Computed properties of Ru3IrGeSi3 (R3)

Ru3IrGeSi3 was modelled from Co3NiGeSi3 (R3; itself made from CoSi by substitution) by replacing Ni by Ir, then replacing Co by Ru.

We optimised the atoms and lattice with plane-wave r2SCAN in our DFT code, keeping the symmetry. For comparison we relaxed it with PBEsol (our DFT code), the machine-learned potential PET-OMat-S and N12 (VASP).

Computing times, on virtual CPUs of a shared AMD EPYC server
Method | k-points | One run
r2SCAN (our DFT code) | 9×9×9 | 2.1 min on 1 CPU
PBEsol (our DFT code) | 9×9×9 | 74 s on 1 CPU
N12 (VASP) | 9×9×9 | not given
r2SCAN+rVV10 (our DFT code) | 9×9×9 | 63 s on 1 CPU
PET-OMat-S | n/a | under 1 s on 1 CPU
One run is the wall time to compute the 8-atom cell from scratch, at fixed geometry with those k-points, plus any analysis of its bands, orbitals and charges, which differs between methods.

N12 is a nonseparable gradient functional of the Minnesota family, fitted to molecules and solids. The density of states is a broadened average over interpolated bands, and can be 20% or more from the value at the Fermi level itself.

data_Ru3IrGeSi3
_symmetry_space_group_name_H-M 'R3'
_symmetry_Int_Tables_number 146
_cell_length_a 6.697
_cell_length_b 6.697
_cell_length_c 8.338
_cell_angle_alpha 90
_cell_angle_beta 90
_cell_angle_gamma 120
loop_
_atom_site_label
_atom_site_fract_x
_atom_site_fract_y
_atom_site_fract_z
Si1 0.0494 0.2705 0.11
Ru1 0.6659 0.0805 0.2117
Ir1 0 0 0.37
Ge1 0 0 0.6649

At 0 K, r2SCAN finds no imaginary vibration at the zone centre.

Property | Method and value
Formation energy (eV/atom) | r2SCAN gives −0.519, PBEsol gives −0.571, PET-OMat-S gives −0.515, N12 gives −0.718
Volume per atom (Å³) | r2SCAN gives 13.49, PBEsol gives 13.32, PET-OMat-S gives 13.77, N12 gives 13.38
Bulk modulus (GPa) | PET-OMat-S gives 168
Density of states at E_F (states/eV per atom) | r2SCAN gives 0.59, PBEsol gives 0.63, N12 gives 0.63
Highest phonon at Γ (cm⁻¹) | r2SCAN gives 433, PBEsol gives 429, PET-OMat-S gives 423

It has no band gap in r2SCAN, and the states at the Fermi level are mainly Ru d.